Relaxed structures: CdCN2

Biaxial strain was applied to CdCN2 in the (0001) plane. Positive strain is tensile. The atoms and the rest of the lattice relaxed, so that the only stress is the imposed one.

CdCN2 (R-3m), relaxed in rev-vdW-DF2 (CP2K):
{"group": "R-3m", "cell": {"a": 3.578, "c": 14.618}, "sites": [["C", "3b", 0, 0, 0.5], ["Cd", "3a", 0, 0, 0], ["N", "6c", 0, 0, 0.4151]]}

CdCN2 (R-3m), -1% biaxial strain in the (0001) plane, relaxed in r2SCAN (our DFT code):
{"group": "R-3m", "cell": {"a": 3.512, "c": 14.635}, "sites": [["C", "3b", 0, 0, 0.5], ["Cd", "3a", 0, 0, 0], ["N", "6c", 0, 0, 0.4162]]}

CdCN2 (R-3m), -1% biaxial strain in the (0001) plane, relaxed in PBEsol (our DFT code):
{"group": "R-3m", "cell": {"a": 3.491, "c": 14.59}, "sites": [["C", "3b", 0, 0, 0.5], ["Cd", "3a", 0, 0, 0], ["N", "6c", 0, 0, 0.4155]]}

CdCN2 (R-3m), -1% biaxial strain in the (0001) plane, relaxed in r2SCAN+D3(BJ)-ATM (our DFT code):
{"group": "R-3m", "cell": {"a": 3.497, "c": 14.636}, "sites": [["C", "3b", 0, 0, 0.5], ["Cd", "3a", 0, 0, 0], ["N", "6c", 0, 0, 0.4162]]}

CdCN2 (R-3m), -1% biaxial strain in the (0001) plane, relaxed in rev-vdW-DF2 (CP2K):
{"group": "R-3m", "cell": {"a": 3.542, "c": 14.706}, "sites": [["C", "3b", 0, 0, 0.5], ["Cd", "3a", 0, 0, 0], ["N", "6c", 0, 0, 0.4157]]}

CdCN2 (R-3m), -0.5% biaxial strain in the (0001) plane, relaxed in r2SCAN (our DFT code):
{"group": "R-3m", "cell": {"a": 3.53, "c": 14.591}, "sites": [["C", "3b", 0, 0, 0.5], ["Cd", "3a", 0, 0, 0], ["N", "6c", 0, 0, 0.4159]]}

CdCN2 (R-3m), -0.5% biaxial strain in the (0001) plane, relaxed in PBEsol (our DFT code):
{"group": "R-3m", "cell": {"a": 3.509, "c": 14.545}, "sites": [["C", "3b", 0, 0, 0.5], ["Cd", "3a", 0, 0, 0], ["N", "6c", 0, 0, 0.4152]]}

CdCN2 (R-3m), -0.5% biaxial strain in the (0001) plane, relaxed in r2SCAN+D3(BJ)-ATM (our DFT code):
{"group": "R-3m", "cell": {"a": 3.514, "c": 14.592}, "sites": [["C", "3b", 0, 0, 0.5], ["Cd", "3a", 0, 0, 0], ["N", "6c", 0, 0, 0.4159]]}

CdCN2 (R-3m), -0.5% biaxial strain in the (0001) plane, relaxed in rev-vdW-DF2 (CP2K):
{"group": "R-3m", "cell": {"a": 3.56, "c": 14.662}, "sites": [["C", "3b", 0, 0, 0.5], ["Cd", "3a", 0, 0, 0], ["N", "6c", 0, 0, 0.4154]]}

CdCN2 (R-3m), +0.5% biaxial strain in the (0001) plane, relaxed in r2SCAN (our DFT code):
{"group": "R-3m", "cell": {"a": 3.565, "c": 14.504}, "sites": [["C", "3b", 0, 0, 0.5], ["Cd", "3a", 0, 0, 0], ["N", "6c", 0, 0, 0.4153]]}

CdCN2 (R-3m), +0.5% biaxial strain in the (0001) plane, relaxed in PBEsol (our DFT code):
{"group": "R-3m", "cell": {"a": 3.544, "c": 14.456}, "sites": [["C", "3b", 0, 0, 0.5], ["Cd", "3a", 0, 0, 0], ["N", "6c", 0, 0, 0.4146]]}

CdCN2 (R-3m), +0.5% biaxial strain in the (0001) plane, relaxed in r2SCAN+D3(BJ)-ATM (our DFT code):
{"group": "R-3m", "cell": {"a": 3.55, "c": 14.504}, "sites": [["C", "3b", 0, 0, 0.5], ["Cd", "3a", 0, 0, 0], ["N", "6c", 0, 0, 0.4154]]}

CdCN2 (R-3m), +0.5% biaxial strain in the (0001) plane, relaxed in rev-vdW-DF2 (CP2K):
{"group": "R-3m", "cell": {"a": 3.596, "c": 14.573}, "sites": [["C", "3b", 0, 0, 0.5], ["Cd", "3a", 0, 0, 0], ["N", "6c", 0, 0, 0.4149]]}

CdCN2 (R-3m), +1% biaxial strain in the (0001) plane, relaxed in r2SCAN (our DFT code):
{"group": "R-3m", "cell": {"a": 3.583, "c": 14.462}, "sites": [["C", "3b", 0, 0, 0.5], ["Cd", "3a", 0, 0, 0], ["N", "6c", 0, 0, 0.4151]]}

CdCN2 (R-3m), +1% biaxial strain in the (0001) plane, relaxed in PBEsol (our DFT code):
{"group": "R-3m", "cell": {"a": 3.562, "c": 14.412}, "sites": [["C", "3b", 0, 0, 0.5], ["Cd", "3a", 0, 0, 0], ["N", "6c", 0, 0, 0.4143]]}

CdCN2 (R-3m), +1% biaxial strain in the (0001) plane, relaxed in r2SCAN+D3(BJ)-ATM (our DFT code):
{"group": "R-3m", "cell": {"a": 3.567, "c": 14.46}, "sites": [["C", "3b", 0, 0, 0.5], ["Cd", "3a", 0, 0, 0], ["N", "6c", 0, 0, 0.4151]]}

CdCN2 (R-3m), +1% biaxial strain in the (0001) plane, relaxed in rev-vdW-DF2 (CP2K):
{"group": "R-3m", "cell": {"a": 3.614, "c": 14.53}, "sites": [["C", "3b", 0, 0, 0.5], ["Cd", "3a", 0, 0, 0], ["N", "6c", 0, 0, 0.4146]]}

CdCN2 (R-3m), +1% biaxial strain in the (0001) plane, other dimensions held, relaxed in r2SCAN (our DFT code):
{"group": "R-3m", "cell": {"a": 3.583, "c": 14.548}, "sites": [["C", "3b", 0, 0, 0.5], ["Cd", "3a", 0, 0, 0], ["N", "6c", 0, 0, 0.4155]]}

CdCN2 (R-3m), +1% biaxial strain in the (0001) plane, other dimensions held, relaxed in PBEsol (our DFT code):
{"group": "R-3m", "cell": {"a": 3.562, "c": 14.5}, "sites": [["C", "3b", 0, 0, 0.5], ["Cd", "3a", 0, 0, 0], ["N", "6c", 0, 0, 0.4148]]}

CdCN2 (R-3m), +1% biaxial strain in the (0001) plane, other dimensions held, relaxed in r2SCAN+D3(BJ)-ATM (our DFT code):
{"group": "R-3m", "cell": {"a": 3.567, "c": 14.548}, "sites": [["C", "3b", 0, 0, 0.5], ["Cd", "3a", 0, 0, 0], ["N", "6c", 0, 0, 0.4155]]}

CdCN2 (R-3m), +1% biaxial strain in the (0001) plane, other dimensions held, relaxed in rev-vdW-DF2 (CP2K):
{"group": "R-3m", "cell": {"a": 3.614, "c": 14.617}, "sites": [["C", "3b", 0, 0, 0.5], ["Cd", "3a", 0, 0, 0], ["N", "6c", 0, 0, 0.415]]}
